Relaxed structures: BaCuSn

In BaCuSn, one Cu atom in 8 was replaced by Ni or Au. All runs used one cell of 24 atoms, in which the atoms and the lattice relaxed.

BaCuSn (P63/mmc), relaxed in r2SCAN:
{"group": "P6_3/mmc", "cell": {"a": 4.506, "c": 10.31}, "sites": [["Ba", "2a", 0, 0, 0], ["Cu", "2c", "1/3", "2/3", 0.25], ["Sn", "2d", "1/3", "2/3", 0.75]]}

BaCuSn (P63/mmc), relaxed in r2SCAN+rVV10:
{"group": "P6_3/mmc", "cell": {"a": 4.486, "c": 10.217}, "sites": [["Ba", "2a", 0, 0, 0], ["Cu", "2c", "1/3", "2/3", 0.25], ["Sn", "2d", "1/3", "2/3", 0.75]]}

BaCuSn (P63/mmc), relaxed in HSE06:
{"group": "P6_3/mmc", "cell": {"a": 4.54, "c": 10.33}, "sites": [["Ba", "2a", 0, 0, 0], ["Cu", "2c", "1/3", "2/3", 0.25], ["Sn", "2d", "1/3", "2/3", 0.75]]}

Ni substituting for Cu in BaCuSn (P63/mmc), 1 in 8, relaxed in r2SCAN:
{"group": "P-6m2", "cell": {"a": 8.996, "c": 10.279}, "sites": [["Ba", "2h", "1/3", "2/3", 0.2468], ["Ba", "6n", 0.3323, 0.1661, 0.2499], ["Cu", "1f", "2/3", "1/3", 0.5], ["Cu", "3j", 0.0018, 0.5009, 0], ["Cu", "3k", 0.1666, 0.3333, 0.5], ["Ni", "1a", 0, 0, 0], ["Sn", "1b", 0, 0, 0.5], ["Sn", "1e", "2/3", "1/3", 0], ["Sn", "3j", 0.1623, 0.3246, 0], ["Sn", "3k", 0.0009, 0.5004, 0.5]]}

Ni substituting for Cu in BaCuSn (P63/mmc), 1 in 8, relaxed in PBEsol:
{"group": "P-6m2", "cell": {"a": 8.906, "c": 10.057}, "sites": [["Ba", "2h", "1/3", "2/3", 0.2466], ["Ba", "6n", 0.332, 0.166, 0.2494], ["Cu", "1f", "2/3", "1/3", 0.5], ["Cu", "3j", 0.0017, 0.5008, 0], ["Cu", "3k", 0.1666, 0.3332, 0.5], ["Ni", "1a", 0, 0, 0], ["Sn", "1b", 0, 0, 0.5], ["Sn", "1e", "2/3", "1/3", 0], ["Sn", "3j", 0.1626, 0.3252, 0], ["Sn", "3k", 0.0007, 0.5004, 0.5]]}

Ni substituting for Cu in BaCuSn (P63/mmc), 1 in 8, relaxed in r2SCAN+rVV10:
{"group": "P-6m2", "cell": {"a": 8.954, "c": 10.191}, "sites": [["Ba", "2h", "1/3", "2/3", 0.2468], ["Ba", "6n", 0.3323, 0.1662, 0.2498], ["Cu", "1f", "2/3", "1/3", 0.5], ["Cu", "3j", 0.0017, 0.5008, 0], ["Cu", "3k", 0.1666, 0.3332, 0.5], ["Ni", "1a", 0, 0, 0], ["Sn", "1b", 0, 0, 0.5], ["Sn", "1e", "2/3", "1/3", 0], ["Sn", "3j", 0.1625, 0.325, 0], ["Sn", "3k", 0.0009, 0.5004, 0.5]]}

Ni substituting for Cu in BaCuSn (P63/mmc), 1 in 8, relaxed in HSE06:
{"group": "P-6m2", "cell": {"a": 9.053, "c": 10.315}, "sites": [["Ba", "2h", "1/3", "2/3", 0.2467], ["Ba", "6n", 0.3317, 0.1658, 0.2506], ["Cu", "1f", "2/3", "1/3", 0.5], ["Cu", "3j", 0.0035, 0.5018, 0], ["Cu", "3k", 0.1666, 0.3332, 0.5], ["Ni", "1a", 0, 0, 0], ["Sn", "1b", 0, 0, 0.5], ["Sn", "1e", "2/3", "1/3", 0], ["Sn", "3j", 0.1603, 0.3206, 0], ["Sn", "3k", 0.0011, 0.5005, 0.5]]}

Au substituting for Cu in BaCuSn (P63/mmc), 1 in 8, relaxed in r2SCAN:
{"group": "P-6m2", "cell": {"a": 9.059, "c": 10.287}, "sites": [["Au", "1a", 0, 0, 0], ["Ba", "2h", "1/3", "2/3", 0.2577], ["Ba", "6n", 0.3331, 0.1666, 0.2482], ["Cu", "1f", "2/3", "1/3", 0.5], ["Cu", "3j", 0.5023, 0.0046, 0], ["Cu", "3k", 0.1666, 0.3332, 0.5], ["Sn", "1b", 0, 0, 0.5], ["Sn", "1e", "2/3", "1/3", 0], ["Sn", "3j", 0.1751, 0.3501, 0], ["Sn", "3k", 0.5012, 0.0024, 0.5]]}

Au substituting for Cu in BaCuSn (P63/mmc), 1 in 8, relaxed in PBEsol:
{"group": "P-6m2", "cell": {"a": 8.981, "c": 10.035}, "sites": [["Au", "1a", 0, 0, 0], ["Ba", "2h", "1/3", "2/3", 0.258], ["Ba", "6n", 0.333, 0.1665, 0.2482], ["Cu", "1f", "2/3", "1/3", 0.5], ["Cu", "3j", 0.5024, 0.0048, 0], ["Cu", "3k", 0.1666, 0.3333, 0.5], ["Sn", "1b", 0, 0, 0.5], ["Sn", "1e", "2/3", "1/3", 0], ["Sn", "3j", 0.175, 0.3501, 0], ["Sn", "3k", 0.5012, 0.0025, 0.5]]}

Au substituting for Cu in BaCuSn (P63/mmc), 1 in 8, relaxed in r2SCAN+rVV10:
{"group": "P-6m2", "cell": {"a": 9.02, "c": 10.188}, "sites": [["Au", "1a", 0, 0, 0], ["Ba", "2h", "1/3", "2/3", 0.2577], ["Ba", "6n", 0.333, 0.1665, 0.2482], ["Cu", "1f", "2/3", "1/3", 0.5], ["Cu", "3j", 0.5023, 0.0046, 0], ["Cu", "3k", 0.1666, 0.3332, 0.5], ["Sn", "1b", 0, 0, 0.5], ["Sn", "1e", "2/3", "1/3", 0], ["Sn", "3j", 0.1751, 0.3502, 0], ["Sn", "3k", 0.5012, 0.0025, 0.5]]}

Au substituting for Cu in BaCuSn (P63/mmc), 1 in 8, relaxed in HSE06:
{"group": "P-6m2", "cell": {"a": 9.115, "c": 10.326}, "sites": [["Au", "1a", 0, 0, 0], ["Ba", "2h", "1/3", "2/3", 0.256], ["Ba", "6n", 0.3334, 0.1667, 0.2484], ["Cu", "1f", "2/3", "1/3", 0.5], ["Cu", "3j", 0.5022, 0.0045, 0], ["Cu", "3k", 0.1666, 0.3332, 0.5], ["Sn", "1b", 0, 0, 0.5], ["Sn", "1e", "2/3", "1/3", 0], ["Sn", "3j", 0.1737, 0.3473, 0], ["Sn", "3k", 0.501, 0.002, 0.5]]}
